Relaxed structures: Pb2SeTe

Films of Pb2SeTe with (110) faces were cut to different thicknesses. Each has the bulk's composition, and bare surfaces. Indices refer to the conventional cell of the ordered crystal (P2/m). On the cubic axes of the simpler crystal in which Se and Te aren't told apart, (110) is of the type {211}. The in-plane lattice was held at the bulk's, and all atoms relaxed.

Pb2SeTe (P2/m), relaxed in HSE06:
{"group": "P2/m", "cell": {"a": 7.769, "b": 4.485, "c": 10.999, "beta": 90.09}, "sites": [["Pb", "1c", 0, 0, 0.5], ["Pb", "1h", 0.5, 0.5, 0.5], ["Pb", "2m", 0.3501, 0, 0.8384], ["Pb", "2n", 0.1836, 0.5, 0.1719], ["Se", "1e", 0.5, 0.5, 0], ["Se", "2m", 0.3335, 0, 0.3395], ["Te", "1a", 0, 0, 0], ["Te", "2n", 0.1668, 0.5, 0.6736]]}

Pb2SeTe (P2/m), relaxed in PBEsol:
{"group": "P2/m", "cell": {"a": 7.673, "b": 4.437, "c": 10.881, "beta": 90.17}, "sites": [["Pb", "1c", 0, 0, 0.5], ["Pb", "1h", 0.5, 0.5, 0.5], ["Pb", "2m", 0.3516, 0, 0.8384], ["Pb", "2n", 0.1847, 0.5, 0.1719], ["Se", "1e", 0.5, 0.5, 0], ["Se", "2m", 0.3335, 0, 0.3403], ["Te", "1a", 0, 0, 0], ["Te", "2n", 0.1667, 0.5, 0.6743]]}

The (110) surface of Pb2SeTe (P2/m), 3.8 Å film, relaxed in HSE06:
12
Lattice="11.0001 0.0062 0 -0.0194 8.9697 0 0 0 15.7006" pbc="T T F"
Pb 9.814 8.875 6.232
Pb 9.39 4.623 6.709
Te 3.466 8.96 6.865
Se 7.231 8.969 6.906
Te 0.001 2.249 7.85
Pb 5.501 2.253 7.85
Se -0.008 6.734 7.85
Pb 5.492 6.737 7.85
Se 3.752 4.506 8.794
Te 7.517 4.515 8.836
Pb 1.594 8.852 8.992
Pb 1.169 4.599 9.468

The (110) surface of Pb2SeTe (P2/m), 3.8 Å film, relaxed in PBEsol:
12
Lattice="10.8811 0.0007 0 -0.0236 8.8634 0 0 0 15.7006" pbc="T T F"
Pb 9.727 8.76 6.231
Pb 9.242 4.566 6.736
Te 3.445 8.85 6.802
Se 7.128 8.862 6.871
Te 0 2.223 7.85
Pb 5.441 2.223 7.85
Se -0.012 6.654 7.85
Pb 5.429 6.655 7.85
Se 3.729 4.447 8.829
Te 7.413 4.46 8.899
Pb 1.615 8.744 8.964
Pb 1.131 4.55 9.47

The (110) surface of Pb2SeTe (P2/m), 3.8 Å film, relaxed in r2SCAN:
12
Lattice="11.0242 0.003 0 -0.0221 8.983 0 0 0 15.7006" pbc="T T F"
Pb 9.844 8.881 6.231
Pb 9.393 4.63 6.719
Te 3.475 8.968 6.837
Se 7.27 8.981 6.956
Te 0.001 2.253 7.85
Pb 5.513 2.254 7.85
Se -0.01 6.744 7.85
Pb 5.502 6.746 7.85
Se 3.733 4.511 8.745
Te 7.529 4.523 8.863
Pb 1.611 8.862 8.982
Pb 1.159 4.61 9.469

The (110) surface of Pb2SeTe (P2/m), 7.7 Å film, relaxed in HSE06:
24
Lattice="11.0001 0.0062 0 -0.0194 8.9697 0 0 0 19.5421" pbc="T T F"
Te 3.649 0.005 6.227
Se 3.729 4.541 6.496
Pb 9.065 4.652 6.986
Pb 8.913 8.86 7.118
Pb 5.203 2.331 7.357
Pb 5.172 6.717 7.523
Te 10.693 2.251 7.715
Se 10.613 6.778 7.898
Pb 1.975 8.926 8.829
Pb 2.028 4.562 8.859
Te 7.271 4.499 9.45
Se 7.359 8.969 9.519
Se 3.626 6.756 10.023
Te 3.733 2.256 10.092
Pb 8.976 2.193 10.683
Pb 9.01 6.799 10.713
Se 0.372 8.946 11.644
Te 0.311 4.504 11.827
Pb 5.832 0.038 12.019
Pb 5.801 4.424 12.185
Pb 2.071 6.865 12.424
Pb 1.939 2.103 12.557
Se 7.275 2.213 13.046
Te 7.355 6.749 13.316

The (110) surface of Pb2SeTe (P2/m), 7.7 Å film, relaxed in PBEsol:
24
Lattice="10.8811 0.0007 0 -0.0236 8.8634 0 0 0 19.5421" pbc="T T F"
Te 3.748 8.862 6.217
Se 3.905 4.483 6.466
Pb 8.917 4.587 7.114
Pb 8.761 8.746 7.226
Pb 5.362 2.279 7.359
Pb 5.324 6.655 7.519
Te 10.535 2.212 7.938
Se 10.476 6.694 8.05
Pb 2.086 4.525 8.741
Pb 2.006 8.799 8.76
Se 7.188 0.003 9.58
Te 7.126 4.437 9.55
Te 3.755 2.232 9.992
Se 3.693 6.666 9.962
Pb 8.795 2.144 10.802
Pb 8.852 6.734 10.782
Se 0.382 8.839 11.492
Te 0.347 4.457 11.605
Pb 5.557 0.014 12.023
Pb 5.519 4.39 12.184
Pb 2.097 6.786 12.316
Pb 1.965 2.083 12.429
Se 6.976 2.186 13.076
Te 7.11 6.67 13.325

The (110) surface of Pb2SeTe (P2/m), 7.7 Å film, relaxed in r2SCAN:
24
Lattice="11.0242 0.003 0 -0.0221 8.983 0 0 0 19.5421" pbc="T T F"
Te 3.668 0.002 6.212
Se 3.759 4.545 6.488
Pb 9.057 4.658 6.989
Pb 8.9 8.865 7.12
Pb 5.243 2.326 7.343
Pb 5.209 6.73 7.511
Te 10.698 2.248 7.712
Se 10.62 6.787 7.901
Pb 2.037 4.571 8.842
Pb 1.974 8.932 8.816
Te 7.283 4.506 9.473
Se 7.358 8.979 9.534
Se 3.646 6.765 10.008
Te 3.743 2.256 10.069
Pb 8.989 2.19 10.7
Pb 9.03 6.813 10.726
Se 0.384 8.957 11.641
Te 0.328 4.513 11.83
Pb 5.817 0.032 12.032
Pb 5.783 4.435 12.199
Pb 2.104 6.879 12.422
Pb 1.969 2.103 12.553
Se 7.267 2.216 13.055
Te 7.358 6.76 13.331

The (110) surface of Pb2SeTe (P2/m), 11.5 Å film, relaxed in HSE06:
36
Lattice="11.0001 0.0062 0 -0.0194 8.9697 0 0 0 23.3836" pbc="T T F"
Te 3.444 8.95 6.415
Se 3.64 4.547 6.644
Pb 9.242 4.626 6.851
Pb 8.986 8.895 7.011
Pb 5.134 2.306 7.483
Te 10.893 2.224 7.714
Pb 5.142 6.731 7.667
Se 10.756 6.809 7.822
Pb 1.995 4.623 8.963
Pb 1.92 8.863 9.016
Te 7.381 4.487 9.154
Se 7.379 0.017 9.258
Te 3.692 2.262 10.232
Se 3.776 6.743 10.286
Pb 9.214 2.155 10.449
Pb 9.236 6.848 10.44
Se 0.012 0.014 11.692
Pb 5.512 0.017 11.692
Te 0.003 4.499 11.692
Pb 5.503 4.502 11.692
Pb 1.769 2.156 12.944
Pb 1.791 6.849 12.934
Se 7.229 2.261 13.098
Te 7.313 6.742 13.152
Se 3.646 0.017 14.125
Te 3.624 4.517 14.23
Pb 9.086 0.142 14.368
Pb 9.01 4.381 14.42
Se 0.249 2.195 15.562
Pb 5.864 2.273 15.717
Te 0.112 6.781 15.669
Pb 5.872 6.698 15.901
Pb 2.019 0.109 16.373
Pb 1.764 4.379 16.532
Se 7.365 4.457 16.74
Te 7.562 0.054 16.969

The (110) surface of Pb2SeTe (P2/m), 11.5 Å film, relaxed in PBEsol:
36
Lattice="10.8811 0.0007 0 -0.0236 8.8634 0 0 0 23.3836" pbc="T T F"
Te 3.38 8.838 6.498
Se 3.615 4.484 6.709
Pb 9.15 4.557 6.882
Pb 8.898 8.777 7.039
Pb 5.106 2.252 7.566
Te 10.831 2.183 7.735
Pb 5.096 6.664 7.75
Se 10.69 6.718 7.84
Pb 1.938 4.574 8.997
Pb 1.862 8.741 9.104
Te 7.286 4.429 9.178
Se 7.263 0.014 9.271
Te 3.623 2.236 10.281
Pb 9.104 2.126 10.447
Se 3.71 6.656 10.361
Pb 9.122 6.758 10.429
Se 0.012 0.014 11.692
Pb 5.453 0.014 11.692
Te 0 4.446 11.692
Pb 5.441 4.446 11.692
Pb 1.778 6.766 12.937
Pb 1.76 2.134 12.955
Se 7.172 2.236 13.023
Te 7.259 6.656 13.103
Se 3.643 0.015 14.113
Te 3.596 4.463 14.206
Pb 9.02 0.151 14.279
Pb 8.944 4.318 14.387
Se 0.191 2.174 15.544
Pb 5.786 2.228 15.633
Te 0.051 6.709 15.649
Pb 5.776 6.64 15.817
Pb 1.984 0.115 16.344
Pb 1.732 4.335 16.502
Se 7.267 4.408 16.674
Te 7.502 0.053 16.886

The (110) surface of Pb2SeTe (P2/m), 11.5 Å film, relaxed in r2SCAN:
36
Lattice="11.0242 0.003 0 -0.0221 8.983 0 0 0 23.3836" pbc="T T F"
Te 3.445 8.957 6.401
Se 3.647 4.55 6.634
Pb 9.244 4.632 6.84
Pb 8.983 8.899 7.001
Pb 5.151 2.303 7.468
Te 10.904 2.221 7.705
Pb 5.159 6.739 7.652
Se 10.77 6.817 7.816
Pb 1.995 4.632 8.954
Pb 1.915 8.869 9.009
Te 7.393 4.491 9.158
Se 7.388 0.014 9.263
Te 3.7 2.262 10.222
Se 3.785 6.752 10.277
Pb 9.251 6.856 10.443
Pb 9.23 2.154 10.453
Se 0.012 0.014 11.692
Pb 5.524 0.016 11.692
Te 0.001 4.506 11.692
Pb 5.513 4.507 11.692
Pb 1.776 2.158 12.941
Pb 1.797 6.86 12.931
Se 7.242 2.263 13.107
Te 7.327 6.752 13.161
Se 3.66 0.018 14.121
Te 3.633 4.523 14.226
Pb 9.111 0.146 14.374
Pb 9.032 4.383 14.429
Se 0.256 2.197 15.568
Pb 5.868 2.275 15.731
Te 0.122 6.793 15.679
Pb 5.875 6.711 15.915
Pb 2.043 0.115 16.382
Pb 1.782 4.382 16.543
Se 7.379 4.464 16.75
Te 7.581 0.057 16.983
